Crystal record: Tl3FBr2 (Immm)

This crystal was derived from Tl3ClBr2 (Immm) by replacing Cl by F.

How was it computed?
The geometry is from r2SCAN (our DFT code, 500 eV cutoff) under symmetry constraints. Single-point runs followed with the hybrid HSE06 (our DFT code) and the hybrid DD-RSH-CAM (our DFT code). Values from PBEsol (our DFT code) follow a separate relaxation.

Computing times, on virtual CPUs of a shared AMD EPYC server
Method | k-points | One run
r2SCAN (our DFT code) | 6×6×6 | 36 s on 1 CPU
PBEsol (our DFT code) | 6×6×6 | 22 s on 1 CPU
LAK (VASP) | 6×6×6 | not given
HSE06 (our DFT code) | 4×4×4 | 34 s on 2 CPUs
DD-RSH-CAM (our DFT code) | 4×4×4 | 40 s on 2 CPUs
One run is the wall time to compute the 6-atom cell from scratch, at fixed geometry with those k-points, plus any analysis of its bands, orbitals and charges, which differs between methods. One run of DD-RSH-CAM (our DFT code) leaves out the run for its permittivity.

A machine-learned potential finds that this structure, once disturbed, distorts and gains at least 23 meV per atom. Spin-orbit coupling is left out of the properties listed below, though the crystal holds Tl. The formation energy's elemental references include the Br2 molecule. DD-RSH-CAM is a range-separated dielectric-dependent hybrid on PBE, with full exact exchange at short range and a share 1/ε∞ at long range. Its range is here the published mean, and isn't fitted. By the cell's electronic permittivity in r2SCAN, 1/ε∞ is 21.4%.

Where are the atoms?
The crystal is orthorhombic, Immm (No. 71), with a = 4.318 Å, b = 6.395 Å, c = 13.560 Å. Its sites are F 2d (0, 1/2, 0); Br 4j (1/2, 0, 0.1812); Tl 2a (0, 0, 0), 4i (0, 0, 0.3697).

What is known of its stability?
At 0 K, r2SCAN finds it unstable, with imaginary vibration at the zone centre (down to 108i cm⁻¹).

What does the calculation predict?
Property | Method and value
Band gap (eV) | r2SCAN gives 2.06, HSE06 gives 2.46, PBEsol gives 1.47, DD-RSH-CAM gives 3.03
Formation energy (eV/atom) | r2SCAN gives −1.268, PBEsol gives −1.089
Volume per atom (Å³) | r2SCAN gives 31.20, PBEsol gives 29.84
Harmonic-mean electron mass (m_e) | r2SCAN gives 0.327, PBEsol gives 0.292
Harmonic-mean hole mass (m_e) | r2SCAN gives 0.53, PBEsol gives 0.46
Mean electronic permittivity | r2SCAN gives 4.67, PBEsol gives 5.49
Highest TO phonon at Γ (cm⁻¹) | r2SCAN gives 149, PBEsol gives 149

In r2SCAN the gap is indirect; the valence edge is mainly Br p and Tl s; the conduction edge is mainly Tl p.